Relaxed structures: Ge2SiN4

In Ge2SiN4, every Si atom was replaced by Sn or Hf. Each began in the structure of Ge2SiN4, and the atoms and the lattice relaxed within its symmetry.

Ge2SiN4 (Pm), relaxed in PBEsol (VASP):
{"group": "Pm", "cell": {"a": 7.898, "b": 3.024, "c": 7.908, "beta": 119.8}, "sites": [["Ge", "1a", 0.7688, 0, 0.1742], ["Ge", "1a", 0.8275, 0, 0.5904], ["Ge", "1b", 0.238, 0.5, 0.8332], ["Ge", "1b", 0.5904, 0.5, 0.762], ["N", "1a", 0.0399, 0, 0.3341], ["N", "1a", 0.3039, 0, 0.9845], ["N", "1a", 0.6562, 0, 0.3291], ["N", "1a", 0.6681, 0, 0.6952], ["N", "1b", 0.3263, 0.5, 0.6575], ["N", "1b", 0.331, 0.5, 0.3029], ["N", "1b", 0.6956, 0.5, 0.027], ["N", "1b", 0.9736, 0.5, 0.6669], ["Si", "1a", 0.4051, 0, 0.2379], ["Si", "1b", 0.1756, 0.5, 0.4051]]}

Ge2HfN4 (Pm), relaxed in PBEsol (VASP):
{"group": "Pm", "cell": {"a": 8.087, "b": 3.192, "c": 8.174, "beta": 115.52}, "sites": [["Ge", "1a", 0.766, 0, 0.1567], ["Ge", "1a", 0.8333, 0, 0.5773], ["Ge", "1b", 0.2267, 0.5, 0.8327], ["Ge", "1b", 0.6006, 0.5, 0.7691], ["Hf", "1a", 0.4054, 0, 0.2413], ["Hf", "1b", 0.151, 0.5, 0.4298], ["N", "1a", 0.0112, 0, 0.2979], ["N", "1a", 0.2593, 0, 0.962], ["N", "1a", 0.6816, 0, 0.3334], ["N", "1a", 0.6847, 0, 0.7022], ["N", "1b", 0.3521, 0.5, 0.6937], ["N", "1b", 0.3524, 0.5, 0.3494], ["N", "1b", 0.693, 0.5, 0.0222], ["N", "1b", 0.9826, 0.5, 0.6325]]}
